Cubic Ta3NiAl2C from first principles

The starting structure is that of Ta3CoAl2C (Fd-3m), with Co replaced by Ni.

VASP relaxed the atoms and the lattice in PBE, with PBE PAW potentials (C, Al, Ni_pv, Ta_pv), a 520 eV cutoff, Gaussian smearing of 0.1 eV and 4×4×4 k-points along the computed cell's own vectors. The spins are collinear and spin–orbit coupling is left out, so no moment has an orbital part. An atom's moment is the part within a sphere round it, so the atoms' moments needn't add up to the cell's.

Computing times, on virtual CPUs of a shared Intel Xeon server
Method | k-points | Work | Runs | Total CPU time
PBE (VASP) | 4×4×4 | 1 cell of 28 atoms, relaxed | 4 | 2.4 h
A total includes any relaxation, mostly from another method's geometry, and further runs for band edges, spin states, other properties or references, whose cells and meshes can differ.

The PBE formation energy is against the pure elements, each relaxed by the same method, and has no fitted corrections. In a test on known compounds, such values lay typically 0.05 eV per atom from measured enthalpies, and over 0.18 in one case of ten. It doesn't show whether the crystal is stable against other compounds.

The crystal is cubic (Fd-3m). Its 28-atom cell in extended XYZ format, in Å:
28
Lattice="0 5.8233 5.8233 5.8233 0 5.8233 5.8233 5.8233 0" pbc="T T T"
C 1.456 1.456 1.456
C 1.456 4.367 4.367
C 4.367 1.456 4.367
C 4.367 4.367 1.456
Al 4.863 4.863 4.863
Al 9.695 7.775 7.775
Al 7.775 9.695 7.775
Al 7.775 7.775 9.695
Al 6.783 4.863 6.783
Al 6.783 6.783 4.863
Al 4.863 6.783 6.783
Al 9.695 9.695 9.695
Ni 7.279 7.279 7.279
Ni 7.279 4.367 4.367
Ni 4.367 7.279 4.367
Ni 4.367 4.367 7.279
Ta 2.912 0.76 2.912
Ta 2.152 5.823 5.823
Ta 9.494 5.823 5.823
Ta 5.823 9.494 5.823
Ta 5.823 5.823 2.152
Ta 5.823 5.823 9.494
Ta 2.912 2.912 0.76
Ta 0.76 2.912 2.912
Ta 5.064 2.912 2.912
Ta 2.912 2.912 5.064
Ta 5.823 2.152 5.823
Ta 2.912 5.064 2.912

Spin moments in μB, in the same order of atoms:
PBE: 0.00 0.00 0.00 0.00 0.00 0.00 0.00 0.00 0.00 0.00 0.00 0.00 0.00 0.00 0.00 0.00 0.00 0.00 0.00 0.00 0.00 0.00 0.00 0.00 0.00 0.00 0.00 0.00

Property | Method and value
Net spin moment of the 28-atom cell | PBE gives 0.00 μB
Formation energy | PBE gives −0.587 eV/atom
Volume | PBE gives 14.11 Å³ per atom

In PBE the state given has no atom with a moment of 0.1 μB or more, and no gap or one of under 0.1 eV. Its spins started with sizes of 1.5 μB on Ni. The crystal was first relaxed from a start with parallel spins, and two other patterns of signs were then tried at that geometry. Both ended with much the same moments as the first. An order that wasn't tried may lie lower. The relaxation kept the symmetry of the atoms and their starting spins. Any distortions of under 0.02 Å were then averaged out.